Computed properties of MgMnSTe (Cm)

MgMnSTe was derived from CdMnSTe (R3m; itself made from CdMnTe2 by substitution) by replacing Cd by Mg.

Method
The geometry is from PBEsol (VASP, 500 eV cutoff) under symmetry constraints.

Computing times, on virtual CPUs of a shared server
Method | k-points | One run
PBEsol (VASP) | 6×4×4 | 4.3 min on 2 CPUs
One run is the wall time to compute the 8-atom cell from scratch, at fixed geometry with those k-points, plus any analysis of its bands, orbitals and charges, which differs between methods.

Spin-orbit coupling is left out of the properties listed below, though the crystal holds Te. The formation energy's elemental references include antiferromagnetic fcc Mn and the S8 molecule. In PBEsol, the conduction edge lies off the points of symmetry and was only roughly located, which at times puts the electron mass 10% or more off. Bulk MgMnSTe was computed with one antiparallel order, which can lower its symmetry. At its relaxed geometry under PBEsol, the parallel order ends about 225 meV per magnetic atom higher, and no other order was tried.

Structure
The crystal is monoclinic (Cm). Its 8-atom cell in fractional coordinates:
a, b, c = 4.179, 7.316, 7.068 Å; α, β, γ = 108.5°, 90°, 90°
S 0.5 0.1259 0.8781
S 0 0.1259 0.3781
Mn 0 0.4651 0.4875
Mn 0.5 0.4651 0.9875
Mg 0 0.0323 0.0108
Mg 0.5 0.0323 0.5108
Te 0 0.6266 0.8736
Te 0.5 0.6266 0.3736

Mg has 3 S at 2.47 and 1 Te at 2.81 Å; Mn has 1 S at 2.35 and 3 Te at 2.61 to 2.65 Å.

Stability
The machine-learned potential PET-OMat-S relaxes the crystal into a higher symmetry, or very nearly so.

Properties
Property | PBEsol
Band gap (eV) | 0.82
Formation energy (eV/atom) | −0.659
Volume per atom (Å³) | 25.61
Harmonic-mean electron mass (m_e) | 1.356
Harmonic-mean hole mass (m_e) | 0.82

In PBEsol the gap is indirect; the valence edge is mainly Mn d and Te p; the conduction edge is mainly Mn d. Local-orbital PBE in the program CP2K has no result, as it failed a test of convergence.